Relaxed structures: GeSi5N8

In GeSi5N8, one Ge atom in 4 was replaced by Al, In or Sb. All runs used one cell of 56 atoms, in which the atoms and the lattice relaxed.

Al substituting for Ge in GeSi5N8 (R-3m), 1 in 4, spin-polarized, relaxed in PBE (VASP):
{"group": "R-3m", "cell": {"a": 11.129, "c": 13.636}, "sites": [["Al", "3a", 0, 0, 0], ["Ge", "9e", 0, 0.5, 0], ["N", "6c", 0, 0, 0.2429], ["N", "18h", 0.0006, 0.5003, 0.2438], ["N", "18h", 0.0802, 0.1604, 0.9111], ["N", "18h", 0.0865, 0.1731, 0.4226], ["N", "36i", 0.0071, 0.2536, 0.2439], ["Si", "6c", 0, 0, 0.3757], ["Si", "18g", 0, 0.2501, 0.5], ["Si", "18h", 0.0012, 0.5006, 0.6228], ["Si", "18h", 0.0829, 0.1659, 0.1644]]}

In substituting for Ge in GeSi5N8 (R-3m), 1 in 4, spin-polarized, relaxed in PBE (VASP):
{"group": "R-3m", "cell": {"a": 11.176, "c": 13.776}, "sites": [["Ge", "9e", 0, 0.5, 0], ["In", "3a", 0, 0, 0], ["N", "6c", 0, 0, 0.2448], ["N", "18h", 0, 0.5, 0.7562], ["N", "18h", 0.0846, 0.1693, 0.9019], ["N", "18h", 0.0867, 0.1734, 0.423], ["N", "36i", 0.0086, 0.2548, 0.2451], ["Si", "6c", 0, 0, 0.3773], ["Si", "18g", 0, 0.2493, 0.5], ["Si", "18h", 0.0019, 0.501, 0.3775], ["Si", "18h", 0.0839, 0.1678, 0.1687]]}

Sb substituting for Ge in GeSi5N8 (R-3m), 1 in 4, spin-polarized, relaxed in PBE (VASP):
{"group": "R-3m", "cell": {"a": 11.179, "c": 13.801}, "sites": [["Ge", "9e", 0, 0.5, 0], ["N", "6c", 0, 0, 0.2445], ["N", "18h", 0.0004, 0.5002, 0.7565], ["N", "18h", 0.0827, 0.1654, 0.9058], ["N", "18h", 0.0867, 0.1735, 0.4231], ["N", "36i", 0.0074, 0.2539, 0.2445], ["Sb", "3a", 0, 0, 0], ["Si", "6c", 0, 0, 0.3785], ["Si", "18g", 0, 0.2494, 0.5], ["Si", "18h", 0.0029, 0.5014, 0.3772], ["Si", "18h", 0.0844, 0.1687, 0.1703]]}
